Relaxed structures from a DFT study of interstitial Mo in GeO2 (P3121)

They can include metastable forms and reference structures, such as a clean host or a free molecule. Learned potentials proposed many of the starting structures, and made any amorphous part.

A periodic cell (Ge54MoO108, charge +5, atomic moments summing to 0.9 μB), relaxed in r2SCAN:
163
Lattice="7.4813 -4.3193 -11.3487 0 8.6387 -11.3487 7.4813 4.3193 11.3487" pbc="T T T"
O 7.882 5.865 -18.358
O 8.121 2.663 -17.554
Ge 6.606 2.223 -16.874
O 5.537 3.74 -16.746
O 3.642 5.664 -15.686
O 8.595 5.574 -15.643
O 6.19 1.316 -15.478
Ge 9.725 4.329 -15.138
Ge 4.68 4.383 -15.141
Ge 7.211 -0.07 -14.957
O 8.663 2.986 -14.62
O 11.057 7.32 -14.564
O 5.924 4.691 -13.961
O 10.667 4.672 -13.68
O 8.196 0.388 -13.567
Ge 6.431 6.291 -13.357
Ge 8.945 1.934 -13.249
Ge 11.305 6.242 -13.202
O 8.127 6.11 -12.904
O 5.668 1.75 -12.817
O 3.138 5.98 -12.793
O 5.645 6.822 -11.871
O 8.114 2.7 -11.732
O 10.569 6.822 -11.68
Ge 3.962 6.676 -11.381
Ge 8.817 6.668 -11.381
Ge 6.31 2.304 -11.286
O 3.307 8.243 -10.915
O 8.216 -0.417 -10.829
O 10.716 3.788 -10.833
O 5.825 3.899 -10.782
O 8.299 8.206 -10.756
O 13.396 8.229 -10.768
Ge 9.009 3.715 -10.355
O 8.501 5.372 -10.191
O 8.69 -3.045 -9.964
O 6.067 1.148 -10.003
O 13.721 5.548 -9.985
O 3.739 5.64 -9.966
O 11.19 1.283 -9.948
Ge 12.121 8.578 -9.653
Ge 7.143 -0.146 -9.469
Ge 2.304 8.618 -9.516
Ge 4.773 4.332 -9.405
Ge 7.206 8.623 -9.424
O 8.433 2.721 -9.07
O 6.099 -1.522 -9.019
O 3.664 3.038 -8.963
O 1.252 7.276 -8.997
O 6.183 7.274 -8.958
O 11.546 7.083 -8.747
Mo 12.26 5.137 -8.55
O 10.846 4.396 -8.173
O 3.246 8.946 -8.061
O 8.05 0.216 -7.995
O 0.84 4.742 -8.003
O 5.816 4.669 -8.023
O 8.219 9.015 -8.027
O 12.811 9.025 -7.948
Ge 8.728 1.794 -7.579
Ge 3.803 1.982 -7.551
Ge 1.583 6.302 -7.58
Ge 6.268 -2.336 -7.485
Ge 6.432 6.249 -7.542
O 5.474 1.734 -7.084
O 10.423 1.666 -7.116
O 8.146 6.118 -7.111
O 3.199 6.012 -7.03
O 12.94 6.102 -6.956
Ge 11.923 7.713 -6.945
O 10.444 -1.758 -6.175
O 7.979 2.63 -6.23
O 2.979 2.724 -6.169
O 5.438 -1.655 -6.119
O 12.817 2.707 -6.125
O 5.657 6.947 -6.11
O 10.463 7.491 -6.101
Ge 8.782 -1.977 -5.676
Ge 3.737 -1.794 -5.664
Ge 6.306 2.449 -5.7
Ge 8.817 6.921 -5.701
Ge 11.136 2.361 -5.648
Ge 1.329 2.479 -5.648
Ge 3.992 6.734 -5.605
O 10.572 3.979 -5.262
O 8.163 -0.394 -5.239
O 3.145 -0.243 -5.157
O 5.716 4.021 -5.185
O 3.267 8.284 -5.176
O 8.076 8.431 -5.214
O 0.645 4.026 -5.103
O 1.085 1.411 -4.265
O 6.135 1.389 -4.303
O 8.783 5.882 -4.28
O 11.011 1.33 -4.231
O 3.708 5.703 -4.207
O 6.087 10.068 -4.168
Ge 7.179 0.062 -3.839
Ge 9.667 4.434 -3.813
Ge 12.086 0.016 -3.744
Ge 2.146 0.107 -3.733
Ge 4.739 4.345 -3.749
Ge 7.144 8.723 -3.745
O 6.123 -1.261 -3.347
O 3.668 3.038 -3.266
O 8.574 3.159 -3.293
O 11.212 7.335 -3.297
O 8.648 11.68 -3.256
O 13.584 2.984 -3.169
O 6.148 7.365 -3.232
O 8.213 0.439 -2.461
O 10.795 4.696 -2.462
O 3.189 0.419 -2.357
O 8.23 9.029 -2.381
O 13.116 0.326 -2.332
O 5.761 4.704 -2.349
Ge 8.803 2.016 -1.965
Ge 3.888 1.963 -1.88
Ge 11.442 6.233 -1.935
Ge 6.45 6.252 -1.901
Ge 8.951 10.565 -1.928
Ge 13.782 1.868 -1.805
O 10.491 1.768 -1.494
O 8.14 6.004 -1.466
O 0.513 1.664 -1.384
O 5.56 1.693 -1.418
O 3.113 5.966 -1.421
O 5.506 10.271 -1.36
O 3.055 2.641 -0.473
O 8.056 2.608 -0.479
O 10.661 6.872 -0.481
O 12.959 2.512 -0.378
O 5.674 6.901 -0.419
O 8.13 11.163 -0.449
Ge 8.979 6.619 -0.053
Ge 6.445 11.006 -0.101
Ge 1.391 2.349 -0.007
Ge 6.38 2.358 -0.004
Ge 11.235 2.385 -0.037
Ge 4.003 6.574 -0.028
O 8.308 8.215 0.423
O 5.743 3.921 0.504
O 10.668 3.921 0.573
O 10.988 1.159 1.281
O 6.17 1.292 1.388
O 8.662 5.701 1.414
Ge 4.723 4.246 1.895
Ge 7.5 8.597 1.886
Ge 9.636 4.323 1.954
O 3.67 2.959 2.427
O 8.56 3.022 2.422
O 6.051 7.773 2.69
O 5.764 4.793 3.227
O 10.629 4.727 3.352
Ge 3.851 1.876 3.813
Ge 8.734 1.974 3.834
Ge 6.231 6.308 3.914
O 5.524 1.71 4.32
O 10.445 1.769 4.288
O 7.937 6.228 4.259
O 7.959 2.695 5.244
Ge 6.285 2.437 5.74
O 5.588 4.003 6.172

A periodic cell (Ge24MoO48, charge +3, atomic moments summing to 0.9 μB), relaxed in r2SCAN:
73
Lattice="-4.9875 -8.6387 0 -9.9751 0 0 0 0 -11.3487" pbc="T T T"
Ge -13.423 -6.137 -11.315
Ge -10.924 -1.887 -11.344
O -6.807 -0.111 -11.02
O -4.102 -4.552 -10.844
O -1.374 -0.284 -10.779
O -8.964 -4.975 -10.579
O -8.904 -7.772 -10.17
O -11.323 -3.136 -10.111
O -13.697 -7.136 -9.899
Ge -6.825 -4.959 -9.912
O -5.879 -2.494 -9.934
Mo -4.073 -2.986 -9.815
Ge -12.732 -8.557 -9.506
Ge -7.439 -8.499 -9.434
Ge -10.247 -4.369 -9.448
O -3.35 -1.491 -9.244
O -6.689 -6.644 -9.065
O -8.78 -1.279 -9.079
O -11.295 -5.695 -9.024
O -4.178 -3.95 -8.151
O -11.706 -8.31 -8.086
O -9.235 -3.869 -8.108
O -1.873 -0.077 -7.745
Ge -11.111 -6.732 -7.597
Ge -8.673 -2.267 -7.612
Ge -6.247 -7.105 -7.341
O -4.517 -7.044 -7.065
O -9.434 -6.857 -7.103
O -7.028 -2.575 -7.079
O -2.009 -2.887 -6.709
Ge -3.707 -3.252 -6.615
O -12.013 -5.951 -6.28
O -9.521 -1.518 -6.267
O -6.958 -5.98 -6.196
O -4.533 -1.811 -6.068
Ge -13.624 -6.323 -5.728
Ge -8.654 -6.121 -5.696
Ge -6.26 -1.853 -5.679
Ge -1.131 -1.822 -5.582
O -4.25 -4.59 -5.35
O -9.278 -4.537 -5.263
O -6.853 -0.266 -5.221
O -1.712 -0.215 -5.126
O -8.814 -7.151 -4.271
O -6.403 -2.949 -4.281
O -13.82 -7.171 -4.212
O -11.172 -2.774 -4.09
Ge -12.811 -8.571 -3.778
Ge -7.74 -8.438 -3.753
Ge -10.202 -4.21 -3.79
Ge -5.263 -4.167 -3.772
O -11.298 -5.538 -3.402
O -8.826 -1.282 -3.279
O -3.783 -1.148 -3.263
O -6.214 -5.529 -3.228
O -4.045 -3.844 -2.558
O -11.771 -8.201 -2.41
O -9.11 -3.991 -2.409
O -6.749 -8.119 -2.318
Ge -11.137 -6.612 -2.027
Ge -3.437 -2.288 -1.982
Ge -8.516 -2.404 -1.949
Ge -6.028 -6.602 -1.83
O -9.454 -6.961 -1.59
O -6.807 -2.551 -1.466
O -1.799 -2.497 -1.418
O -4.365 -6.775 -1.335
O -11.777 -5.886 -0.541
O -4.307 -1.827 -0.462
O -7.011 -6.078 -0.383
O -9.226 -1.881 -0.419
Ge -6.087 -1.626 -0.16
Ge -8.748 -6.557 -0.071

A periodic cell (Ge24MoO48, charge +6), relaxed in HSE06:
73
Lattice="-4.9875 -8.6387 0 -9.9751 0 0 0 0 -11.3487" pbc="T T T"
Ge -3.74 -6.007 -11.311
O -9.669 -5.266 -11.162
Ge -6.291 -1.898 -11.187
O -7.096 -8.496 -10.964
O -4.546 -4.555 -10.871
O -6.805 -0.281 -10.841
O -11.13 -3.233 -10.18
O -13.493 -6.956 -9.902
O -6.419 -2.898 -9.766
O -8.813 -7.185 -9.719
Ge -12.672 -8.417 -9.436
Ge -5.394 -4.239 -9.368
Ge -7.754 -8.502 -9.28
O -3.62 -1.327 -8.993
O -8.729 -1.037 -8.851
O -6.268 -5.632 -8.814
O -11.299 -5.387 -8.484
Ge -10.794 -3.75 -8.502
O -6.547 -8.286 -8.068
O -11.628 -8.134 -8.054
O -4.177 -3.927 -8.135
O -9.154 -3.656 -8.074
Ge -3.63 -2.385 -7.634
Ge -8.38 -2.159 -7.577
Ge -5.918 -6.742 -7.532
Ge -10.929 -6.718 -7.434
O -1.787 -2.68 -7.319
O -4.244 -6.907 -7.052
O -6.78 -2.608 -7.102
O -9.338 -7.161 -6.902
O -4.255 -1.787 -6.143
O -9.318 -1.664 -6.149
O -6.737 -6.319 -6.019
O -11.748 -6.036 -5.861
Ge -10.927 -2.034 -5.732
Ge -5.951 -1.996 -5.702
Ge -13.577 -6.353 -5.552
Ge -8.395 -6.419 -5.646
O -6.685 -0.466 -5.317
O -9.168 -4.926 -5.241
O -4.085 -4.772 -5.071
O -1.696 -0.587 -5.106
Ge -10.799 -4.943 -4.659
O -11.36 -3.317 -4.627
O -6.159 -3.011 -4.305
O -13.654 -7.447 -4.227
O -8.711 -7.484 -4.094
Ge -7.67 -0.2 -3.909
Ge -5.201 -4.351 -3.799
Ge -2.642 -0.252 -3.719
O -6.22 -5.721 -3.367
O -8.756 -1.431 -3.316
O -10.877 -5.807 -3.164
O -3.797 -1.361 -3.138
Ge -10.188 -7.356 -2.773
O -11.434 -8.525 -2.68
O -6.596 -8.343 -2.285
O -4.3 -4 -2.332
Ge -6.061 -6.542 -1.874
O -9.889 -3.53 -1.757
Ge -3.871 -2.442 -1.749
Ge -8.74 -2.118 -1.735
O -9.26 -7.54 -1.348
O -4.483 -6.882 -1.265
O -2.154 -2.384 -1.162
O -7.241 -2.639 -1.119
Ge -1.359 -0.839 -0.81
O -12.194 -5.253 -0.699
O -7.115 -5.913 -0.65
O -9.66 -1.123 -0.599
Mo -10.856 -4.159 -0.376
O -4.671 -1.725 -0.43
Ge -8.516 -6.71 -0.012

A periodic cell (Ge24MoO48, charge +5, net moment 1 μB), relaxed in HSE06:
73
Lattice="-4.9875 -8.6387 0 -9.9751 0 0 0 0 -11.3487" pbc="T T T"
Ge -8.652 -6.397 -11.298
Ge -3.72 -6.059 -11.287
Ge -6.227 -1.894 -11.197
O -6.832 -8.599 -10.889
O -9.603 -4.993 -10.871
O -4.528 -4.601 -10.856
O -6.769 -0.293 -10.821
O -11.277 -3.134 -10.202
O -13.564 -7.043 -9.887
O -8.805 -7.236 -9.792
O -6.376 -2.898 -9.782
Ge -12.675 -8.462 -9.429
Ge -7.721 -8.526 -9.374
Ge -5.38 -4.256 -9.369
O -3.67 -1.295 -9.019
O -8.714 -1.099 -8.855
O -6.297 -5.608 -8.784
Ge -10.781 -3.749 -8.644
O -11.351 -5.369 -8.495
O -4.178 -3.925 -8.131
O -6.628 -8.273 -8.047
O -11.658 -8.13 -8.036
O -9.19 -3.69 -8.034
Ge -3.6 -2.375 -7.683
Ge -8.405 -2.199 -7.553
Ge -10.953 -6.695 -7.463
Ge -5.973 -6.747 -7.522
O -1.783 -2.651 -7.37
O -6.805 -2.649 -7.081
O -4.3 -6.93 -7.04
O -9.368 -7.123 -6.902
O -4.241 -1.814 -6.175
O -9.349 -1.653 -6.152
O -6.775 -6.297 -6.001
O -11.786 -6.037 -5.888
Ge -10.98 -2.011 -5.79
Ge -5.924 -2.03 -5.715
Ge -8.437 -6.39 -5.636
Ge -13.595 -6.408 -5.547
O -6.634 -0.494 -5.309
O -9.214 -4.901 -5.22
O -1.711 -0.561 -5.102
O -4.099 -4.84 -5.027
Ge -10.867 -4.915 -4.698
O -11.426 -3.291 -4.679
O -6.134 -3.044 -4.313
O -13.646 -7.523 -4.241
O -8.727 -7.438 -4.074
Ge -7.62 -0.242 -3.9
Ge -5.208 -4.388 -3.762
Ge -2.649 -0.209 -3.712
O -6.253 -5.717 -3.284
O -8.658 -1.52 -3.348
O -11.007 -5.791 -3.218
O -3.827 -1.313 -3.156
Ge -10.22 -7.269 -2.752
O -11.399 -8.507 -2.668
O -6.615 -8.342 -2.255
O -4.269 -3.986 -2.333
Ge -6.106 -6.554 -1.786
O -9.76 -3.648 -1.802
Ge -3.847 -2.413 -1.788
Ge -8.663 -2.256 -1.781
O -9.301 -7.285 -1.321
O -4.503 -6.896 -1.252
O -2.096 -2.391 -1.307
O -7.109 -2.638 -1.171
Ge -1.262 -0.89 -0.823
O -9.565 -1.207 -0.68
O -12.152 -5.402 -0.605
O -7.085 -5.905 -0.527
Mo -10.929 -4.115 -0.444
O -4.593 -1.71 -0.427

A periodic cell (Ge24MoO48, charge +4, net moment 2 μB), relaxed in HSE06:
73
Lattice="-4.9875 -8.6387 0 -9.9751 0 0 0 0 -11.3487" pbc="T T T"
Ge -3.677 -6.31 -11.319
Ge -6.024 -1.818 -11.243
O -1.922 -0.436 -10.942
Mo -10.424 -6.624 -10.817
O -9.575 -4.98 -10.765
O -4.332 -4.78 -10.843
O -6.492 -0.198 -10.631
O -8.683 -7.611 -10.27
O -13.873 -7.438 -10.01
O -6.248 -2.951 -9.953
O -11.3 -2.885 -9.932
Ge -5.302 -4.325 -9.448
Ge -10.286 -4.178 -9.355
Ge -7.797 -0.001 -9.4
Ge -2.773 -0.165 -9.306
O -11.138 -5.754 -8.984
O -8.719 -1.4 -9.001
O -6.372 -5.592 -8.904
O -3.842 -1.399 -8.86
O -6.699 -8.255 -8.098
O -4.256 -3.989 -8.083
O -11.851 -8.206 -7.999
O -9.314 -3.886 -7.981
Ge -6.14 -6.672 -7.566
Ge -3.701 -2.475 -7.46
Ge -8.619 -2.34 -7.528
Ge -11.215 -6.709 -7.443
O -4.502 -6.869 -7.056
O -6.989 -2.631 -7.041
O -2.022 -2.581 -7.014
O -9.569 -6.97 -6.925
O -12.028 -5.867 -6.189
O -9.494 -1.616 -6.207
O -7.011 -6.214 -6.114
O -4.514 -1.719 -6.124
Ge -8.662 -6.201 -5.669
Ge -3.709 -6.14 -5.688
Ge -6.19 -1.887 -5.688
Ge -1.14 -1.912 -5.676
O -6.853 -0.326 -5.315
O -4.324 -4.583 -5.227
O -9.103 -4.64 -5.126
O -1.764 -0.355 -5.089
O -13.762 -7.183 -4.291
O -11.199 -2.933 -4.264
O -6.352 -2.874 -4.251
O -8.883 -7.341 -4.112
Ge -12.76 -8.544 -3.893
Ge -5.308 -4.189 -3.854
Ge -10.068 -4.134 -3.752
Ge -2.749 -0.098 -3.73
O -6.269 -5.591 -3.382
O -10.932 -5.567 -3.236
O -8.804 -1.101 -3.195
O -3.828 -1.281 -3.139
Ge -10.261 -7.079 -2.833
O -11.483 -8.253 -2.709
O -4.365 -3.927 -2.397
O -9.063 -3.752 -2.398
O -6.919 -8.085 -2.243
Ge -5.861 -6.525 -2.016
Ge -8.52 -2.195 -1.87
Ge -3.672 -2.458 -1.834
O -4.284 -6.932 -1.498
O -1.987 -2.652 -1.424
O -9.422 -7.253 -1.261
O -6.888 -2.297 -1.317
Ge -7.797 -7.668 -0.536
O -6.797 -6.253 -0.549
O -9.462 -1.651 -0.484
O -11.956 -6.204 -0.394
O -4.371 -1.658 -0.443
Ge -11.086 -2.017 -0.079

A periodic cell (Ge24MoO48, charge +3, net moment 1 μB), relaxed in HSE06:
73
Lattice="-4.9875 -8.6387 0 -9.9751 0 0 0 0 -11.3487" pbc="T T T"
Ge -3.86 -6.475 -11.346
Ge -1.207 -1.906 -11.297
Mo -10.327 -6.617 -11.002
Ge -7.248 -5.227 -10.863
O -9.849 -4.822 -10.875
O -1.936 -0.387 -10.869
O -6.589 -0.461 -10.653
O -3.789 -4.881 -10.592
O -6.128 -3.377 -10.241
O -14.005 -7.642 -10.058
O -8.962 -7.389 -10.001
O -11.43 -2.844 -9.819
Ge -7.852 -0.131 -9.45
Ge -2.92 -0.068 -9.484
Ge -4.908 -4.351 -9.388
Ge -10.482 -4.192 -9.327
O -11.172 -5.814 -8.995
O -6.176 -5.585 -9.031
O -8.707 -1.56 -9.003
O -3.937 -1.343 -8.898
O -6.917 -8.181 -8.153
O -11.915 -8.271 -8.06
O -9.357 -3.982 -8.032
O -4.221 -3.884 -7.909
Ge -6.238 -6.698 -7.607
Ge -11.262 -6.784 -7.491
Ge -8.655 -2.455 -7.509
Ge -3.689 -2.285 -7.447
O -4.599 -6.841 -7.096
O -7.016 -2.745 -7.026
O -2.026 -2.501 -7.024
O -9.651 -7.032 -6.872
O -7.11 -6.057 -6.236
O -12.107 -5.945 -6.246
O -9.501 -1.659 -6.211
O -4.569 -1.656 -6.101
Ge -8.736 -6.18 -5.68
Ge -3.772 -6.182 -5.7
Ge -6.231 -1.954 -5.677
Ge -1.164 -1.835 -5.677
O -6.98 -0.423 -5.353
O -9.197 -4.604 -5.17
O -4.348 -4.64 -5.167
O -1.841 -0.286 -5.196
O -13.85 -7.285 -4.352
O -11.27 -2.865 -4.274
O -6.347 -2.918 -4.229
O -8.855 -7.254 -4.111
Ge -12.789 -8.588 -3.891
Ge -5.293 -4.213 -3.768
Ge -10.197 -4.136 -3.8
Ge -7.649 -8.616 -3.71
O -11.072 -5.594 -3.396
O -6.24 -5.581 -3.224
O -3.754 -1.181 -3.155
O -8.831 -1.129 -3.157
Ge -10.29 -7.031 -2.857
O -11.444 -8.293 -2.797
O -6.614 -8.177 -2.4
O -9.22 -3.786 -2.418
O -4.288 -3.844 -2.392
Ge -5.697 -6.748 -2.069
Ge -3.595 -2.352 -1.863
Ge -8.675 -2.245 -1.839
O -13.991 -7.018 -1.674
O -9.481 -6.977 -1.33
O -7.043 -2.555 -1.305
O -1.966 -2.628 -1.342
O -4.438 -1.708 -0.473
O -5.891 -6.167 -0.366
O -9.518 -1.697 -0.408
O -11.988 -6.519 -0.185
Ge -6.071 -1.971 -0.001

A periodic cell (Ge24MoO48, charge +2), relaxed in HSE06:
73
Lattice="-4.9875 -8.6387 0 -9.9751 0 0 0 0 -11.3487" pbc="T T T"
Ge -3.67 -6.345 -11.276
O -7.2 -0.146 -11.059
O -4.349 -4.734 -10.825
O -1.333 -0.486 -10.782
O -9.201 -5.059 -10.549
O -8.749 -7.776 -10.209
O -11.408 -3.248 -10.158
Ge -7.148 -4.411 -10.147
Mo -4.077 -3.124 -10.083
O -5.627 -2.479 -10.073
O -13.896 -7.207 -9.811
Ge -12.867 -8.602 -9.49
Ge -2.448 -0.044 -9.526
Ge -10.352 -4.402 -9.357
O -6.613 -5.675 -9.021
O -3.364 -1.462 -8.961
O -8.846 -1.295 -8.925
O -11.405 -5.642 -8.83
O -3.905 -3.722 -8.307
O -11.76 -8.308 -8.167
O -9.231 -3.842 -8.154
O -6.707 -8.212 -8.048
Ge -6.215 -6.587 -7.601
Ge -11.202 -6.798 -7.522
Ge -8.63 -2.311 -7.533
Ge -3.432 -2.317 -7.365
O -9.519 -6.94 -7.112
O -4.555 -6.714 -7.123
O -6.969 -2.596 -7.083
O -1.811 -2.534 -6.886
O -7.045 -6.018 -6.189
O -4.486 -1.622 -6.209
O -12.014 -6.187 -6.121
O -9.353 -1.652 -6.092
Ge -8.695 -6.278 -5.723
Ge -3.714 -6.264 -5.673
Ge -6.142 -1.923 -5.699
Ge -10.968 -1.851 -5.5
O -9.349 -4.745 -5.241
O -6.798 -0.41 -5.154
O -4.211 -4.684 -5.137
O -1.689 -0.335 -5.039
O -13.894 -7.374 -4.334
O -8.832 -7.333 -4.337
O -6.183 -2.945 -4.298
O -11.2 -2.973 -4.213
Ge -10.188 -4.32 -3.781
Ge -7.865 -0.031 -3.827
Ge -7.756 -8.547 -3.742
Ge -5.154 -4.224 -3.746
O -11.347 -5.525 -3.283
O -6.231 -5.462 -3.171
O -8.854 -1.31 -3.192
O -3.706 -1.257 -3.137
O -9.056 -4.023 -2.491
O -11.88 -8.168 -2.431
O -4.073 -3.88 -2.401
O -6.894 -8.064 -2.306
Ge -3.212 -2.446 -1.981
Ge -11.296 -6.597 -1.946
Ge -6.169 -6.568 -1.855
Ge -8.493 -2.471 -1.919
O -1.507 -2.534 -1.658
O -9.654 -6.938 -1.461
O -6.829 -2.446 -1.475
O -4.57 -6.896 -1.293
Ge -5.963 -1.018 -0.735
O -7.147 -5.995 -0.466
O -12.061 -5.942 -0.516
O -9.226 -2.156 -0.349
O -3.503 -2.174 -0.204
Ge -8.778 -6.544 -0.058
Ge -10.919 -2.063 -0.063

A periodic cell (Ge24MoO48, charge +1, net moment 1 μB), relaxed in HSE06:
73
Lattice="-4.9875 -8.6387 0 -9.9751 0 0 0 0 -11.3487" pbc="T T T"
O -8.873 -0.579 -11.331
Ge -6.147 -2.001 -11.228
O -9.272 -4.583 -11.063
O -4.357 -4.715 -10.913
O -2.252 -0.413 -10.926
O -6.459 -0.379 -10.68
O -11.2 -2.839 -9.968
O -13.558 -7.144 -9.887
O -8.797 -7.113 -9.855
O -6.198 -2.978 -9.788
Ge -12.619 -8.562 -9.459
Ge -10.193 -4.161 -9.517
Ge -7.901 -8.563 -9.397
Ge -5.179 -4.32 -9.409
O -11.086 -5.56 -9.051
O -6.19 -5.642 -8.938
O -8.642 -1.22 -8.885
O -3.864 -1.237 -8.789
O -6.696 -8.255 -8.182
O -9.073 -3.863 -8.24
O -11.677 -8.122 -8.06
O -4.076 -3.938 -8.12
Ge -6.039 -6.754 -7.61
Ge -11.007 -6.594 -7.63
Ge -8.479 -2.355 -7.591
Ge -3.57 -2.386 -7.507
O -9.407 -6.981 -7.06
O -4.395 -6.986 -7.113
O -6.858 -2.644 -7.053
O -1.914 -2.656 -7.034
O -11.902 -5.865 -6.318
O -6.874 -6.166 -6.2
O -9.351 -1.842 -6.172
O -4.402 -1.797 -6.089
Ge -13.527 -6.205 -5.805
Ge -8.509 -6.405 -5.689
Ge -10.986 -2.09 -5.656
Ge -6.07 -1.988 -5.652
O -4.307 -4.718 -5.298
O -9.141 -4.861 -5.217
O -6.734 -0.458 -5.165
O -1.646 -0.553 -5.147
O -13.628 -7.197 -4.382
O -8.638 -7.464 -4.293
O -6.29 -3.04 -4.28
O -11.081 -3.13 -4.248
Ge -12.792 -8.634 -3.893
Ge -5.3 -4.412 -3.91
Ge -10.116 -4.513 -3.829
Ge -2.674 -0.174 -3.814
O -11.181 -5.813 -3.386
O -6.31 -5.744 -3.403
O -3.691 -1.455 -3.271
O -9.061 -1.04 -3.278
O -9.017 -4.352 -2.474
O -4.359 -4.1 -2.481
O -11.908 -8.311 -2.4
O -6.575 -8.341 -2.447
Ge -11.185 -6.798 -1.955
Ge -6.232 -6.664 -1.956
Ge -3.762 -2.572 -1.927
Mo -9.627 -0.763 -1.438
O -9.594 -7.079 -1.302
O -4.637 -7.054 -1.288
Ge -8.836 -3.156 -1.226
O -2.213 -2.916 -1.249
O -7.117 -2.921 -1.015
O -12.063 -5.992 -0.687
O -4.626 -1.795 -0.652
O -7.11 -6.041 -0.614
Ge -1.404 -1.871 -0.084
Ge -8.724 -6.297 -0.032
Ge -3.655 -6.232 -0.006

A periodic cell (Ge24MoO48, net moment 2 μB), relaxed in HSE06:
73
Lattice="-4.9875 -8.6387 0 -9.9751 0 0 0 0 -11.3487" pbc="T T T"
Ge -13.584 -6.31 -11.277
Ge -6.027 -1.923 -11.264
Ge -8.546 -6.44 -11.122
O -7.445 -8.335 -10.858
O -9.322 -4.867 -10.921
O -4.235 -4.758 -10.82
O -6.811 -0.443 -10.773
O -11.218 -3.024 -10.16
O -6.316 -3.058 -9.966
O -13.802 -7.362 -9.916
Ge -10.264 -4.346 -9.551
O -9.062 -7.028 -9.521
Ge -5.262 -4.339 -9.474
Ge -7.783 -0.021 -9.398
Ge -8.074 -8.446 -9.218
O -6.273 -5.663 -8.973
O -11.405 -5.495 -8.894
O -8.847 -1.266 -8.834
O -3.899 -1.268 -8.795
O -11.753 -8.186 -8.067
O -9.277 -3.925 -8.149
O -4.303 -3.921 -8.077
O -6.934 -8.156 -7.943
Ge -11.209 -6.609 -7.576
Ge -6.282 -6.6 -7.505
Ge -8.706 -2.408 -7.537
Ge -3.73 -2.401 -7.488
O -7.059 -2.577 -6.996
O -4.693 -7.004 -6.936
O -9.623 -6.837 -6.91
O -2.094 -2.643 -6.939
O -7.17 -5.741 -6.266
O -12.115 -6.012 -6.214
O -9.554 -1.834 -6.11
O -4.548 -1.747 -6.096
Ge -3.749 -6.279 -5.674
Ge -8.799 -5.954 -5.665
Ge -1.22 -1.964 -5.612
Ge -6.218 -1.901 -5.632
O -4.42 -4.719 -5.312
O -1.695 -0.343 -5.169
O -9.605 -4.537 -5.085
O -6.811 -0.347 -5.146
O -8.664 -7.018 -4.284
O -13.758 -7.251 -4.219
O -6.291 -2.943 -4.236
O -11.458 -2.943 -4.098
Ge -7.743 -8.404 -3.934
Ge -5.219 -4.246 -3.845
Ge -12.747 -8.582 -3.736
Ge -10.251 -4.269 -3.413
O -6.183 -5.539 -3.22
O -8.744 -1.271 -3.212
O -3.73 -1.008 -3.216
O -10.971 -5.836 -3.144
O -3.929 -3.955 -2.719
O -8.748 -3.94 -2.606
Ge -2.698 -2.753 -2.514
O -11.729 -8.301 -2.352
O -6.802 -8.057 -2.416
Ge -8.361 -2.395 -1.911
Ge -6.113 -6.526 -1.807
O -11.233 -3.617 -1.767
Ge -11.016 -6.851 -1.735
O -6.713 -2.519 -1.404
O -4.506 -6.918 -1.301
Mo -3.008 -0.741 -1.171
O -9.422 -7.316 -1.096
O -7.054 -5.862 -0.517
O -9.328 -1.917 -0.545
O -11.923 -6.176 -0.414
Ge -11.059 -2.258 -0.398
O -4.359 -1.692 -0.159

A periodic cell (Ge24MoO48, charge -1, net moment 1 μB), relaxed in HSE06:
73
Lattice="-4.9875 -8.6387 0 -9.9751 0 0 0 0 -11.3487" pbc="T T T"
O -10.588 -5.437 -11.219
Ge -13.705 -6.491 -11.129
O -6.455 -0.406 -11.014
O -4.325 -4.831 -10.875
O -1.877 -0.462 -10.912
Mo -11.332 -7.21 -10.652
O -8.521 -4.511 -10.539
O -8.998 -7.368 -10.278
O -11.165 -3.029 -10.029
O -6.143 -2.906 -9.994
O -4.607 -7.332 -9.73
Ge -10.104 -4.4 -9.708
Ge -7.882 -8.569 -9.609
Ge -5.238 -4.302 -9.5
Ge -13.182 -8.29 -9.207
O -11.128 -5.835 -8.969
O -3.882 -1.211 -8.962
O -8.814 -1.264 -8.931
O -6.392 -5.369 -8.781
O -6.974 -8.076 -8.209
O -4.121 -3.898 -8.211
O -9.469 -3.927 -8.099
O -12.057 -8.131 -7.809
Ge -6.208 -6.636 -7.624
Ge -8.705 -2.443 -7.643
Ge -3.655 -2.331 -7.637
Ge -11.206 -6.664 -7.411
O -7.057 -2.723 -7.13
O -2.019 -2.488 -7.095
O -4.599 -6.978 -7.028
O -9.583 -6.987 -6.933
O -7.038 -6.088 -6.176
O -12.091 -5.838 -6.171
O -9.467 -1.836 -6.186
O -4.569 -1.817 -6.249
Ge -6.218 -2.053 -5.762
Ge -3.735 -6.275 -5.68
Ge -11.112 -2.013 -5.675
Ge -8.652 -6.331 -5.609
O -6.831 -0.501 -5.299
O -4.448 -4.772 -5.223
O -1.663 -0.444 -5.147
O -9.324 -4.847 -5.026
O -8.75 -7.458 -4.305
O -13.698 -7.335 -4.31
O -11.31 -3.106 -4.326
O -6.359 -3.054 -4.33
Ge -7.666 -0.016 -3.856
Ge -5.345 -4.359 -3.792
Ge -2.672 -0.05 -3.783
Ge -10.313 -4.379 -3.659
O -3.665 -1.405 -3.352
O -8.738 -1.247 -3.258
O -6.304 -5.675 -3.207
O -11.385 -5.573 -3.001
O -11.436 -8.316 -2.688
O -4.237 -3.975 -2.509
O -6.663 -8.301 -2.42
O -9.244 -3.848 -2.384
Ge -3.52 -2.485 -2.005
Ge -8.611 -2.313 -1.896
Ge -11.028 -6.837 -1.788
Ge -6.089 -6.759 -1.838
O -9.234 -6.736 -1.66
O -1.892 -2.687 -1.444
O -6.967 -2.621 -1.413
O -4.445 -6.983 -1.334
O -4.355 -1.853 -0.622
O -6.916 -6.147 -0.451
O -9.473 -1.635 -0.542
Ge -8.651 -5.996 -0.157
Ge -5.997 -2.012 -0.109
Ge -1.137 -1.959 -0.038
